Relaxed structures from a DFT study of interstitial W in Y3Al5O12 (Ia-3d)

They can include metastable forms and reference structures, such as a clean host or a free molecule. Learned potentials proposed many of the starting structures, and made any amorphous part.

A periodic cell (Al40O96WY24, charge +1, atomic moments summing to 0.9 μB), relaxed in r2SCAN:
161
Lattice="0 0 -12.0104 0 12.0104 0 12.0104 0 0" pbc="T T T"
Y 9.077 4.519 -11.993
Al 5.979 6.066 -11.999
Al 9.003 7.485 -11.998
O 5.259 1.739 -11.786
O 0.652 7.803 -11.656
O 11.407 10.208 -11.654
O 10.309 6.415 -11.504
O 7.798 0.38 -11.434
O 6.589 4.145 -11.364
O 4.226 5.614 -11.413
O 1.789 11.629 -11.423
O 9.898 2.508 -10.937
O 2.43 3.355 -10.826
O 3.595 9.379 -10.8
O 8.395 8.586 -10.749
Y 0.162 3.057 -10.583
Al 5.608 2.859 -10.54
Al 0.032 9.007 -10.527
Y 5.913 9.082 -10.54
O 6.211 6.832 -10.265
O 11.67 0.554 -10.231
O 0.383 5.425 -10.242
O 5.631 11.423 -10.242
O 8.55 5.529 -9.929
O 9.375 10.78 -9.652
O 3.425 1.229 -9.622
O 2.649 7.214 -9.609
O 6.806 2.087 -9.458
O 10.824 8.425 -9.389
O 1.23 9.609 -9.384
O 4.658 3.645 -9.309
Al 9.529 2.688 -9.182
W 7.503 3.922 -9.225
Al 7.466 6.602 -9.078
Al 2.949 3.003 -8.983
Al 1.495 6.022 -9.006
Y 4.494 6.001 -8.996
Y 10.511 6.1 -9.039
Al 2.997 9 -9
Al 9.062 9.082 -8.978
Y 7.488 11.935 -8.991
Al 10.568 11.904 -9.031
Y 1.526 11.999 -9.019
Al 4.497 11.981 -9.007
O 1.243 2.351 -8.661
O 10.943 3.612 -8.683
O 4.768 8.437 -8.609
O 7.196 9.619 -8.642
O 9.442 1.109 -8.4
O 2.578 4.787 -8.38
O 3.362 10.784 -8.406
O 8.726 7.428 -8.247
O 6.56 5.603 -7.912
O 0.36 6.627 -7.797
O 11.686 11.378 -7.796
O 5.595 0.488 -7.728
Al 0.087 2.987 -7.499
Y 0.026 9.011 -7.499
Al 5.98 9.034 -7.487
Y 5.776 2.756 -7.39
O 3.511 2.603 -7.191
O 8.198 3.377 -7.202
O 2.395 8.629 -7.215
O 9.681 9.482 -7.207
O 10.206 5.609 -6.66
O 1.776 0.35 -6.601
O 4.253 6.351 -6.632
O 7.785 11.64 -6.602
O 11.413 1.793 -6.4
O 0.627 4.216 -6.372
O 6.6 7.812 -6.37
O 5.376 10.21 -6.331
Al 2.958 1.472 -5.953
Y 8.966 1.514 -5.983
Y 2.993 4.505 -5.986
Al 8.952 4.517 -6.045
Al 6.046 6.016 -6.012
Al 12.003 5.995 -6.024
Al 3.027 7.491 -6.02
Y 9.043 7.539 -5.977
Y 2.994 10.493 -5.991
Al 9.021 10.538 -5.979
Al 12.008 12.006 -6.006
Al 5.994 11.954 -5.95
O 5.428 4.204 -5.678
O 11.399 7.779 -5.639
O 0.593 10.217 -5.624
O 6.591 1.72 -5.548
O 4.199 0.363 -5.364
O 7.799 5.675 -5.389
O 1.799 6.369 -5.42
O 10.219 11.687 -5.388
O 2.384 2.636 -4.771
O 9.579 3.38 -4.831
O 3.618 8.613 -4.795
O 8.414 9.387 -4.787
Al 6.018 3.015 -4.488
Y 11.993 3.008 -4.513
Y 6.005 8.982 -4.498
Al 12.008 8.993 -4.504
O 0.372 0.613 -4.225
O 11.637 5.393 -4.242
O 5.647 6.579 -4.204
O 6.379 11.363 -4.199
O 8.637 1.222 -3.598
O 3.388 4.786 -3.619
O 9.385 7.222 -3.596
O 2.634 10.78 -3.62
O 4.804 2.418 -3.355
O 7.229 3.628 -3.367
O 1.224 8.394 -3.389
O 10.796 9.606 -3.372
Al 3.003 3.008 -3.01
Al 9.006 3.018 -3.011
Y 1.513 6.011 -3.034
Al 4.518 5.986 -2.982
Y 7.524 6.015 -2.991
Al 10.526 6.008 -3.012
Al 3.007 8.992 -3.014
Al 9.009 9.005 -2.998
Al 1.504 11.998 -3.023
Y 4.508 11.993 -3.007
Al 7.513 12.002 -3.008
Y 10.517 11.998 -3.011
O 1.212 3.609 -2.651
O 4.786 9.612 -2.652
O 10.778 2.406 -2.646
O 7.223 8.392 -2.635
O 2.639 1.205 -2.417
O 9.393 4.796 -2.397
O 3.381 7.205 -2.403
O 8.64 10.787 -2.405
O 6.386 0.606 -1.801
O 11.679 6.629 -1.829
O 0.383 11.394 -1.802
O 5.65 5.366 -1.743
Y 6.02 3.013 -1.507
Al 12.004 3.006 -1.529
Y 0.007 9 -1.513
Al 6.003 9.018 -1.527
O 8.387 2.665 -1.199
O 3.599 3.378 -1.24
O 9.585 8.628 -1.21
O 2.393 9.358 -1.233
O 10.225 0.316 -0.657
O 1.802 5.639 -0.625
O 7.772 6.338 -0.577
O 4.213 11.592 -0.641
O 0.608 1.779 -0.406
O 11.448 4.241 -0.401
O 5.364 7.816 -0.422
O 6.618 10.225 -0.389
Y 2.962 1.461 -0.093
Al 9.033 1.469 -0.073
Al 3.007 4.506 -0.034
Al 0.032 6.03 -0.041
Y 3.005 7.502 -0.016
Al 2.989 10.489 -0.023
Y 9.003 10.482 -0.017
Al 6.004 11.995 -0.042
Al 12.007 11.989 -0.017

A periodic cell (Al20O48WY12, charge +3, atomic moments summing to 2.8 μB), relaxed in r2SCAN:
81
Lattice="6.0052 6.0052 -6.0052 6.0052 6.0052 6.0052 6.0052 -6.0052 -6.0052" pbc="T T T"
O 11.659 0.607 -10.246
Al 10.541 -0.02 -9.029
Al 9.084 2.98 -8.871
O 13.252 2.378 -8.622
O 9.448 1.173 -8.348
Al 12.025 2.95 -7.489
O 8.477 3.341 -7.154
O 7.757 -0.337 -6.64
O 11.405 1.741 -6.351
O 6.663 -4.224 -6.345
O 12.636 4.151 -6.349
Al 8.852 -1.532 -6.144
Al 12 5.838 -6.07
Al 6.01 0.025 -5.986
Y 9.022 1.487 -5.987
Y 15.067 4.446 -5.967
Al 9.057 4.474 -5.959
Al 6.103 5.93 -5.997
O 6.661 1.762 -5.651
O 10.243 -0.645 -5.407
O 7.843 5.602 -5.364
O 13.891 6.426 -5.433
O 8.59 -2.646 -4.807
O 14.381 2.606 -4.778
O 9.684 3.34 -4.763
Y 6.092 -3.017 -4.467
Al 6.043 2.969 -4.549
Y 12.02 2.963 -4.466
O 11.695 5.465 -4.262
O 6.421 -0.624 -4.21
O 12.353 0.572 -4.216
O 8.674 1.198 -3.582
O 15.397 4.768 -3.616
O 9.386 7.232 -3.587
O 4.796 2.374 -3.435
O 7.249 3.574 -3.395
O 13.32 8.28 -3.169
Y 4.52 -0.023 -3.017
Al 7.514 -0.002 -2.968
Al 9.022 3.003 -3.045
Y 7.543 5.997 -3.025
Al 10.533 6.019 -3.029
Y 10.534 0.015 -2.9
Y 13.534 5.955 -2.928
Al 8.998 8.989 -2.884
O 4.834 -2.44 -2.644
O 13.221 3.591 -2.613
O 10.76 2.377 -2.523
O 2.652 1.182 -2.432
O 9.409 4.761 -2.42
O 8.608 -1.213 -2.319
O 5.68 5.393 -1.799
O 11.62 6.557 -1.764
O 6.36 0.603 -1.74
Y 5.914 3.048 -1.663
Al 12.034 2.984 -1.469
Y 12.026 8.984 -1.53
O 3.583 3.364 -1.272
O 9.626 8.618 -1.161
O 8.325 2.597 -1.126
O 10.367 0.244 -0.655
O 4.239 -0.382 -0.59
O 7.846 6.342 -0.595
O 11.43 4.183 -0.313
Al 9.285 1.424 -0.168
Y 2.973 1.442 -0.057
Y 9.173 4.563 -0.073
Al 6.087 6.059 -0.043
Al 9.028 7.493 0.036
O 5.276 2.059 0.401
O 6.5 4.259 0.407
O 11.447 10.196 0.365
O 10.257 6.38 0.64
W 7.296 2.414 0.873
Al 4.916 3.702 1.105
O 9.473 2.556 1.193
O 8.681 4.726 2.389
O 4.725 3.701 2.792
Al 7.534 5.949 2.97
Al 8.998 8.968 2.963
O 6.465 5.368 4.23

A periodic cell (Al20O48WY12, charge +5, atomic moments summing to 0.9 μB), relaxed in r2SCAN:
81
Lattice="6.0052 6.0052 -6.0052 6.0052 6.0052 6.0052 6.0052 -6.0052 -6.0052" pbc="T T T"
O 11.654 0.873 -10.06
O 13.222 2.308 -8.6
Al 10.426 -1.54 -8.543
W 11.212 1.543 -8.373
O 9.32 1.327 -8.35
Al 12.738 3.834 -7.854
O 9.541 -2.439 -7.288
O 8.367 3.412 -7.249
O 7.734 -0.331 -6.585
O 11.388 1.674 -6.51
O 6.58 -4.188 -6.429
O 12.693 4.311 -6.237
Al 8.953 -1.428 -5.952
Al 9.011 4.533 -6.049
Y 8.871 1.542 -5.944
Y 15.063 4.556 -5.875
Al 11.983 6.024 -5.914
O 6.573 1.834 -5.585
O 10.209 -0.337 -5.396
O 7.787 5.683 -5.422
O 13.793 6.48 -5.388
O 8.409 -2.645 -4.803
O 14.33 2.57 -4.835
O 9.613 3.389 -4.836
Y 6.113 -2.838 -4.715
Y 11.933 3.006 -4.606
Al 6.086 3.096 -4.486
O 6.306 -0.577 -4.262
O 12.358 0.59 -4.233
O 11.638 5.426 -4.203
O 8.634 1.23 -3.626
O 15.174 4.723 -3.642
O 9.392 7.206 -3.628
O 13.12 8.434 -3.369
O 7.309 3.615 -3.329
O 4.853 2.785 -3.217
Al 7.461 0.088 -3.129
Al 14.665 2.9 -3.105
Y 7.626 5.892 -3.072
Y 10.501 0.021 -3.022
Y 4.452 0.053 -3.033
Al 9.094 3.023 -3.025
Al 10.539 6.024 -2.987
Y 13.482 6.058 -3.016
Al 9.069 8.929 -3.045
O 10.775 2.331 -2.717
O 13.084 3.608 -2.7
O 5.056 -2.46 -2.589
O 8.276 -1.332 -2.417
O 2.615 1.239 -2.409
O 9.442 4.78 -2.401
O 6.358 0.526 -1.827
O 5.596 5.486 -1.82
O 11.621 6.693 -1.778
Al 11.908 2.999 -1.576
Y 11.948 9.044 -1.477
Y 6.395 2.719 -1.394
O 8.559 2.616 -1.2
O 9.565 8.714 -1.222
O 4.227 -0.355 -0.655
O 10.249 0.369 -0.578
O 7.77 6.318 -0.641
O 11.36 4.259 -0.453
Al 8.953 7.509 -0.07
Y 3.019 1.512 -0.033
Y 9.051 4.539 -0.008
Al 11.949 6.078 -0.046
Al 9.097 1.524 0.093
Al 6.045 5.905 0.081
O 6.613 4.157 0.343
O 5.34 1.791 0.36
O 11.439 10.329 0.455
O 10.199 6.447 0.62
O 9.626 2.704 1.306
Al 5.906 3.021 1.505
O 8.655 4.832 2.417
O 4.718 3.674 2.638
Al 8.771 3.088 2.954
Al 7.475 6.013 2.995
O 6.352 5.399 4.19
Al 6.038 6.03 5.911

A periodic cell (Al20O48WY12, charge +5, atomic moments summing to 0.9 μB), relaxed in r2SCAN:
81
Lattice="6.0052 6.0052 -6.0052 6.0052 6.0052 6.0052 6.0052 -6.0052 -6.0052" pbc="T T T"
O 11.755 0.636 -10.312
Al 10.563 0.205 -9.216
O 13.226 2.344 -8.643
O 9.299 0.952 -8.202
O 11.329 -0.622 -7.785
Al 12.014 2.984 -7.542
W 9.292 -1.079 -7.409
O 8.442 3.395 -7.281
O 6.632 -4.235 -6.453
O 12.655 4.22 -6.458
O 7.788 -0.432 -6.4
O 11.377 1.772 -6.382
Al 9.038 4.551 -6.068
Y 8.969 1.683 -5.962
Y 15.042 4.471 -6.037
O 6.629 1.804 -5.695
O 9.979 -0.486 -5.575
O 13.82 6.333 -5.491
O 7.823 5.635 -5.433
O 8.323 -2.792 -4.794
Al 8.359 -1.087 -4.751
O 14.379 2.628 -4.834
O 9.642 3.444 -4.819
Y 12.011 3.014 -4.581
Y 5.991 -3.104 -4.542
Al 6.038 3.03 -4.548
O 12.326 0.569 -4.262
O 11.639 5.331 -4.271
O 6.599 -0.542 -4.243
O 8.72 1.28 -3.647
O 9.401 7.156 -3.625
O 4.833 2.33 -3.467
O 15.461 4.83 -3.503
O 7.238 3.625 -3.377
O 13.242 8.481 -3.426
Y 13.403 6.234 -3.302
Y 7.574 5.982 -3.053
Y 4.523 -0.043 -3.043
Al 9.086 3.078 -3.022
Al 10.533 5.955 -3.027
Al 9.026 8.882 -3.027
Y 10.605 0.099 -2.892
Al 7.527 0.226 -2.891
O 8.659 -1.142 -2.816
O 4.778 -2.455 -2.686
O 10.941 2.511 -2.672
O 2.639 1.148 -2.483
O 13.562 3.791 -2.39
O 9.402 4.789 -2.371
O 11.7 6.608 -1.858
O 6.34 0.655 -1.769
Y 6.118 2.911 -1.518
Al 12.13 3.088 -1.487
Y 12.005 9.04 -1.541
O 3.793 3.151 -1.358
O 8.471 2.597 -1.26
O 9.578 8.67 -1.253
O 4.242 -0.361 -0.693
O 10.233 0.327 -0.66
O 7.759 6.342 -0.673
O 11.439 4.241 -0.326
Al 0.082 -0.013 -0.074
Al 11.926 6.069 -0.067
Al 8.978 7.487 -0.075
Al 5.969 -0.029 -0.048
Y 3.008 1.479 -0.004
Al 9.042 1.476 -0.043
Y 9.025 4.485 -0.037
Al 6.039 6.018 -0.015
O 6.563 4.237 0.283
O 5.426 1.756 0.392
O 11.396 10.249 0.35
O 10.215 6.387 0.553
O 9.611 2.478 1.285
Al 5.96 3.05 1.455
O 8.664 4.805 2.275
O 4.761 3.623 2.607
Al 9.068 8.763 2.841
Al 8.969 3.141 2.947
Al 7.51 5.962 2.921
O 6.428 5.367 4.179

A periodic cell (Al20O48WY12, charge +5, atomic moments summing to 0.9 μB), relaxed in r2SCAN:
81
Lattice="6.0052 6.0052 -6.0052 6.0052 6.0052 6.0052 6.0052 -6.0052 -6.0052" pbc="T T T"
Al 11.939 -0.068 -11.873
O 11.676 0.633 -10.206
Al 10.53 0.045 -8.996
Al 9.147 3.008 -8.996
Al 14.953 2.98 -8.972
O 13.235 2.335 -8.637
O 9.374 1.253 -8.419
Al 12.057 2.991 -7.514
O 8.405 3.376 -7.253
O 7.775 -0.38 -6.66
O 12.649 4.246 -6.42
O 11.434 1.813 -6.34
Al 11.966 0.036 -6.087
Al 8.985 -1.498 -6.025
Al 6.03 0.052 -5.963
Y 8.987 1.517 -6.032
Al 8.98 4.514 -6.043
Y 14.98 4.51 -6.022
O 6.65 1.793 -5.608
O 7.756 5.679 -5.467
O 10.213 -0.352 -5.41
O 13.79 6.428 -5.399
O 8.387 -2.652 -4.801
O 9.587 3.385 -4.778
O 14.392 2.641 -4.727
Y 11.921 3.194 -4.622
Y 6.032 -2.986 -4.462
Al 6.023 3.012 -4.503
O 6.377 -0.596 -4.219
O 11.698 5.411 -4.218
O 8.619 1.24 -3.592
O 15.381 4.861 -3.617
O 9.42 7.211 -3.598
O 4.823 2.432 -3.363
O 7.194 3.679 -3.368
Y 10.29 -0.115 -3.088
Al 8.869 3.028 -3.065
Y 4.527 -0.019 -3.041
Al 7.454 0.03 -2.994
Al 3.169 3.157 -3.042
Y 7.541 6.008 -2.979
Al 10.547 5.999 -3.009
Y 13.555 6.085 -3.033
O 11.103 2.127 -2.681
O 4.863 -2.398 -2.639
O 13.227 3.412 -2.606
W 12.991 1.207 -2.461
O 8.55 -1.23 -2.404
O 9.531 4.69 -2.413
O 2.758 1.292 -2.335
O 6.356 0.66 -1.794
O 5.64 5.398 -1.782
O 11.687 6.638 -1.819
Y 6.015 3.005 -1.504
Al 11.854 3.239 -1.488
Y 11.91 8.888 -1.425
O 8.47 2.649 -1.253
O 3.636 3.384 -1.217
O 9.564 8.637 -1.198
O 4.224 -0.388 -0.612
O 10.256 0.327 -0.628
O 12.572 1.757 -0.582
O 7.784 6.321 -0.575
O 11.384 4.294 -0.281
Al 6.024 -0.003 -0.064
Al 9.041 1.497 -0.023
Y 9.115 4.514 -0.041
Al 8.974 7.506 0.039
Y 3.111 1.488 0.12
O 5.359 1.731 0.316
O 11.406 10.202 0.346
O 6.566 4.225 0.585
O 10.251 6.432 0.595
O 9.674 2.602 1.197
Al 5.803 2.851 1.494
O 6.456 6.415 1.829
Al 7.101 4.725 2.308
O 8.803 4.753 2.303
O 7.161 2.756 2.63
O 4.735 3.618 2.651
O 6.446 5.39 4.008

A periodic cell (Al20O48WY12, charge +4, atomic moments summing to 1.9 μB), relaxed in r2SCAN:
81
Lattice="6.0052 6.0052 -6.0052 6.0052 6.0052 6.0052 6.0052 -6.0052 -6.0052" pbc="T T T"
O 11.67 0.753 -10.186
Al 10.835 -0.731 -9.654
O 13.163 2.431 -8.618
O 9.474 1.295 -8.453
W 11.358 1.537 -8.2
Al 12.606 4.07 -7.911
O 8.418 3.353 -7.236
O 7.808 -0.362 -6.628
O 6.613 -4.219 -6.438
O 11.366 1.647 -6.31
O 12.693 4.22 -6.217
Al 9.019 -1.521 -6.04
Al 9.037 4.484 -6.019
Y 8.95 1.491 -5.936
Y 14.947 4.466 -5.936
Al 12.002 5.997 -5.899
O 6.61 1.799 -5.65
O 10.229 -0.418 -5.378
O 7.79 5.623 -5.417
O 13.802 6.398 -5.37
O 5.379 4.375 -5.199
O 8.413 -2.664 -4.805
O 14.401 2.54 -4.776
O 9.613 3.359 -4.784
Y 6.047 -2.923 -4.689
Y 12.002 2.982 -4.525
Al 6.074 2.906 -4.442
O 6.356 -0.609 -4.301
O 11.674 5.388 -4.173
O 12.361 0.553 -4.129
O 15.251 4.693 -3.656
O 8.668 1.211 -3.639
O 9.408 7.19 -3.591
O 13.2 8.401 -3.358
O 4.83 2.358 -3.324
O 7.263 3.563 -3.328
Al 7.496 0.072 -3.165
Y 4.44 0.052 -3.077
Y 7.67 5.87 -3.074
Al 9.07 8.944 -3.054
Y 10.501 -0.028 -2.974
Al 14.934 2.929 -2.987
Al 9.059 2.977 -2.981
Al 10.565 5.99 -2.973
Y 13.558 5.99 -2.992
O 13.205 3.582 -2.663
O 4.966 -2.402 -2.584
O 10.781 2.323 -2.646
O 8.354 -1.328 -2.425
O 2.614 1.181 -2.359
O 9.442 4.756 -2.377
O 5.592 5.414 -2.016
O 6.363 0.218 -1.829
O 11.672 6.654 -1.79
Al 11.991 2.986 -1.57
Y 6.017 2.986 -1.459
Y 12.022 8.978 -1.513
O 8.396 2.577 -1.219
O 3.623 3.355 -1.244
O 9.601 8.674 -1.214
O 4.242 -0.385 -0.58
O 10.229 0.299 -0.562
O 7.729 6.335 -0.626
O 11.398 4.223 -0.458
Al 12.069 0.061 -0.067
Al 11.987 6 -0.072
Y 3.037 1.48 -0.029
Al 9.026 1.488 0.026
Y 9.018 4.483 -0.029
Al 8.973 7.479 -0.038
Al 6.038 5.917 0.194
O 5.422 1.767 0.341
O 6.595 4.186 0.368
O 10.211 6.36 0.555
O 9.629 2.665 1.226
Al 5.981 2.975 1.506
O 8.638 4.791 2.409
O 4.774 3.614 2.642
Al 8.908 3.057 2.959
Al 7.494 5.964 3.073
O 6.35 5.314 4.27

A periodic cell (Al20O48WY12, charge +6), relaxed in HSE06:
81
Lattice="6.0052 6.0052 -6.0052 6.0052 6.0052 6.0052 6.0052 -6.0052 -6.0052" pbc="T T T"
O 11.662 0.556 -10.148
Al 9.04 -2.916 -8.974
Al 10.482 -0.061 -8.978
O 13.205 2.388 -8.575
O 9.337 1.148 -8.405
Al 11.94 3.003 -7.497
O 8.358 3.46 -7.416
O 7.772 -0.359 -6.676
O 11.349 1.757 -6.399
O 6.603 -4.306 -6.326
O 12.525 4.208 -6.306
Al 8.943 -1.469 -6.006
Al 6.061 -0.062 -6.012
Al 11.852 -0.06 -5.982
Y 8.979 1.493 -5.993
Y 14.983 4.473 -6.005
Al 17.8 6.034 -5.862
O 6.596 1.776 -5.654
O 7.966 5.548 -5.608
O 10.131 -0.362 -5.379
O 13.762 6.319 -5.329
Al 9.634 4.838 -5.238
O 8.362 -2.585 -4.76
O 9.605 3.229 -4.746
Y 6.022 -3.01 -4.485
Y 11.904 2.898 -4.486
Al 6.014 3.003 -4.497
O 11.17 5.38 -4.415
O 6.45 -0.641 -4.231
O 12.194 0.63 -4.22
O 8.648 1.164 -3.6
O 15.355 4.758 -3.645
O 9.271 7.211 -3.61
O 7.211 3.627 -3.366
O 13.219 8.357 -3.372
O 4.769 2.378 -3.343
Y 4.709 0.046 -3.129
Al 15.059 8.802 -3.134
Al 8.956 -2.963 -2.981
Al 7.56 -0.051 -2.991
Y 10.487 -0.016 -2.987
Al 8.948 2.901 -2.967
Y 13.508 5.983 -2.973
Al 10.415 6.059 -2.931
Y 7.424 6.054 -2.834
O 4.733 -2.424 -2.688
O 13.207 3.553 -2.695
O 10.755 2.373 -2.574
O 2.509 0.988 -2.379
O 9.296 4.814 -2.397
O 8.647 -1.243 -2.32
O 6.391 0.558 -1.795
O 11.616 6.57 -1.812
O 5.606 5.371 -1.742
W 2.159 -0.752 -1.586
Al 12.028 2.931 -1.49
Y 6.018 3.017 -1.49
Y 11.87 8.849 -1.508
O 8.34 2.579 -1.214
O 3.538 3.355 -1.2
O 9.609 8.62 -1.216
O 3.999 -0.419 -0.834
O 10.146 0.315 -0.574
O 11.442 4.176 -0.372
O 7.826 6.311 -0.235
Y 9.105 4.397 -0.128
Al 9.158 7.456 -0.066
Al 6.118 0.044 -0.05
Al 8.937 1.455 -0.002
Y 3.057 1.687 0.155
O 5.383 1.743 0.351
O 6.576 4.204 0.382
O 11.374 10.208 0.372
O 10.261 6.295 0.633
O 9.598 2.608 1.159
O 8.414 8.283 1.353
Al 5.999 2.99 1.506
Al 7.88 6.564 1.876
O 8.547 4.913 2.492
O 4.771 3.571 2.649
O 6.375 5.339 4.364

A periodic cell (Al20O48WY12, charge +5, net moment 1 μB), relaxed in HSE06:
81
Lattice="6.0052 6.0052 -6.0052 6.0052 6.0052 6.0052 6.0052 -6.0052 -6.0052" pbc="T T T"
O 11.633 0.586 -10.151
Al 9.103 -2.905 -9.09
Al 9.059 2.973 -8.967
Al 10.491 0.002 -8.921
Al 14.938 2.964 -8.95
O 13.185 2.353 -8.628
O 9.342 1.21 -8.33
Al 12.009 3.015 -7.496
O 8.327 3.364 -7.218
O 7.741 -0.664 -6.639
O 6.826 -3.856 -6.476
O 12.587 4.262 -6.398
O 11.385 1.843 -6.333
Al 11.975 0.111 -6.056
Y 8.962 1.536 -5.994
Al 8.916 4.522 -6.034
Y 14.94 4.486 -6.033
Al 9.146 -1.537 -5.934
Al 5.87 0.083 -5.851
Al 5.871 5.795 -5.747
O 6.639 1.732 -5.599
O 7.682 5.691 -5.475
O 10.223 -0.296 -5.38
O 13.795 6.405 -5.446
O 14.37 2.699 -4.789
O 9.537 3.382 -4.777
O 8.454 -2.611 -4.728
Y 11.869 3.205 -4.58
Al 5.996 2.94 -4.474
Y 5.907 -3.023 -4.415
O 6.286 -0.589 -4.152
O 12.454 0.617 -4.193
O 11.641 5.444 -4.233
O 8.583 1.217 -3.578
O 15.358 4.849 -3.603
O 9.377 7.188 -3.57
O 7.156 3.641 -3.356
O 4.782 2.396 -3.336
O 13.185 8.473 -3.347
Y 13.534 6.168 -3.181
Y 10.272 -0.147 -3.084
Y 4.41 0.002 -2.963
Al 7.405 0.019 -2.956
Al 8.86 3.017 -3.025
Al 10.516 5.973 -2.972
Y 7.512 6.004 -2.926
O 11.024 2.084 -2.667
O 13.201 3.507 -2.69
O 4.778 -2.414 -2.595
O 8.532 -1.219 -2.352
O 2.533 1.323 -2.425
O 9.408 4.725 -2.412
W 12.71 1.411 -2.284
O 6.292 0.664 -1.773
O 11.689 6.563 -1.77
O 5.617 5.373 -1.715
Y 5.977 2.99 -1.495
Y 11.915 8.843 -1.454
O 8.421 2.632 -1.226
O 3.597 3.344 -1.199
O 9.555 8.61 -1.205
Al 12.785 3.892 -1.057
O 4.15 -0.357 -0.596
O 10.317 0.324 -0.573
O 7.766 6.312 -0.579
O 11.353 4.326 -0.244
Al 5.977 0.014 -0.053
Y 9.131 4.471 -0.062
Al 9.061 1.486 -0.03
Al 8.918 7.516 0.038
Y 3.077 1.494 0.157
O 5.358 1.784 0.349
O 11.372 10.101 0.358
O 6.581 4.29 0.706
O 10.156 6.446 0.659
O 9.648 2.571 1.223
Al 5.882 2.873 1.551
O 8.763 4.694 2.328
Al 7.118 5.058 2.289
O 4.761 3.6 2.693
O 6.403 5.486 3.975

A periodic cell (Al20O48WY12, charge +4, net moment 2 μB), relaxed in HSE06:
81
Lattice="6.0052 6.0052 -6.0052 6.0052 6.0052 6.0052 6.0052 -6.0052 -6.0052" pbc="T T T"
O 11.617 0.578 -10.153
Al 10.913 -1.065 -9.603
O 13.183 2.241 -8.665
O 9.32 1.359 -8.361
W 11.203 1.459 -8.35
Al 12.656 3.727 -7.832
O 8.377 3.419 -7.225
O 7.789 -0.353 -6.608
O 11.453 1.706 -6.477
O 6.591 -4.181 -6.402
O 12.668 4.312 -6.246
Al 9.022 -1.482 -6.032
Al 9.04 4.524 -6.017
Y 8.933 1.512 -5.944
Y 14.942 4.542 -5.937
Al 11.996 6.078 -5.927
O 6.64 1.8 -5.666
O 10.236 -0.346 -5.412
O 7.81 5.673 -5.41
O 13.788 6.465 -5.394
O 5.428 4.335 -5.349
O 8.418 -2.626 -4.789
O 14.377 2.613 -4.797
O 9.631 3.361 -4.811
Y 6.081 -2.864 -4.663
Y 12.002 3.019 -4.553
Al 6.169 2.936 -4.492
O 6.325 -0.563 -4.257
O 12.363 0.606 -4.188
O 11.678 5.428 -4.196
O 15.227 4.788 -3.689
O 8.653 1.197 -3.606
O 9.438 7.217 -3.608
O 4.839 2.795 -3.354
O 7.302 3.616 -3.35
O 13.133 8.457 -3.35
Al 7.441 0.094 -3.071
Al 9.076 8.944 -3.06
Y 4.461 0.006 -3.011
Y 10.524 0.034 -3.015
Al 9.08 3.007 -2.981
Al 14.907 3.011 -2.994
Y 7.689 5.924 -3.048
Al 10.582 6.021 -2.984
Y 13.537 6.025 -2.994
O 10.801 2.354 -2.672
O 13.179 3.618 -2.672
O 5.025 -2.425 -2.595
O 8.197 -1.376 -2.375
O 2.668 1.232 -2.421
O 9.463 4.789 -2.392
O 5.591 5.412 -1.968
O 6.318 0.646 -1.835
O 11.661 6.684 -1.776
Al 11.981 3.018 -1.561
Y 11.982 9.036 -1.496
Y 6.082 2.95 -1.44
O 8.453 2.652 -1.201
O 3.578 3.384 -1.235
O 9.571 8.711 -1.217
O 4.243 -0.349 -0.619
O 10.217 0.331 -0.598
O 7.786 6.336 -0.619
O 11.388 4.248 -0.429
Al 12.059 0.069 -0.062
Al 11.988 6.032 -0.051
Y 3.034 1.523 -0.034
Al 9.046 1.529 0.034
Y 9.039 4.524 -0.013
Al 8.982 7.519 -0.018
Al 6.049 5.951 0.102
O 5.363 1.825 0.382
O 6.596 4.214 0.365
O 10.222 6.425 0.614
O 9.631 2.68 1.272
Al 5.934 3.044 1.513
O 8.642 4.822 2.416
O 4.739 3.694 2.662
Al 8.811 3.089 2.969
Al 7.502 6.033 3.028
O 6.362 5.398 4.232

A periodic cell (Al20O48WY12, charge +3, net moment 3 μB), relaxed in HSE06:
81
Lattice="6.0052 6.0052 -6.0052 6.0052 6.0052 6.0052 6.0052 -6.0052 -6.0052" pbc="T T T"
O 11.641 0.709 -10.253
Al 10.871 -0.795 -9.685
O 13.253 2.328 -8.64
O 9.295 1.338 -8.351
W 11.291 1.517 -8.289
Al 12.684 3.835 -7.874
O 8.384 3.437 -7.235
O 7.793 -0.362 -6.6
O 6.609 -4.175 -6.441
O 11.35 1.694 -6.293
O 12.688 4.307 -6.25
Al 9.018 -1.499 -6.034
Y 8.995 1.516 -5.995
Al 9.033 4.531 -6.019
Y 14.942 4.52 -5.939
Al 12.006 6.076 -5.924
O 6.622 1.821 -5.671
O 10.234 -0.404 -5.385
O 7.798 5.678 -5.418
O 13.805 6.449 -5.369
O 5.383 4.355 -5.258
O 8.416 -2.644 -4.799
O 14.374 2.59 -4.802
O 9.598 3.395 -4.794
Y 6.057 -2.892 -4.667
Y 11.978 3.017 -4.563
Al 6.088 2.909 -4.456
O 6.34 -0.554 -4.26
O 11.682 5.424 -4.196
O 12.366 0.57 -4.133
O 15.254 4.731 -3.684
O 8.669 1.213 -3.624
O 9.439 7.208 -3.609
O 4.806 2.439 -3.352
O 13.138 8.468 -3.362
O 7.258 3.587 -3.34
Al 7.455 0.126 -3.09
Y 7.667 5.926 -3.058
Al 9.075 8.939 -3.058
Y 10.505 0.022 -3.007
Y 4.472 0.065 -3.034
Al 9.056 3.006 -2.993
Al 14.928 2.963 -3.003
Al 10.58 6.01 -2.986
Y 13.568 6.022 -2.974
O 10.791 2.367 -2.67
O 13.2 3.615 -2.679
O 5.056 -2.379 -2.596
O 8.26 -1.319 -2.383
O 2.625 1.206 -2.379
O 9.438 4.794 -2.388
O 5.596 5.412 -2.058
O 6.352 0.592 -1.806
O 11.673 6.671 -1.787
Al 11.99 3.029 -1.577
Y 6.031 2.968 -1.469
Y 12.011 9.017 -1.503
O 8.433 2.641 -1.208
O 3.602 3.376 -1.248
O 9.602 8.712 -1.207
O 4.245 -0.342 -0.602
O 10.212 0.327 -0.597
O 7.757 6.35 -0.617
O 11.393 4.244 -0.435
Al 12.062 0.101 -0.072
Al 11.997 6.032 -0.053
Y 3.036 1.519 -0.035
Al 9.035 1.527 0.025
Y 9.019 4.519 -0.014
Al 8.979 7.511 -0.032
Al 6.033 5.988 0.158
O 6.583 4.23 0.347
O 5.378 1.827 0.374
O 10.212 6.396 0.571
O 9.622 2.688 1.247
Al 5.94 3.054 1.502
O 8.658 4.809 2.422
O 4.744 3.678 2.661
Al 8.847 3.05 2.971
Al 7.503 5.984 3.065
O 6.343 5.361 4.261
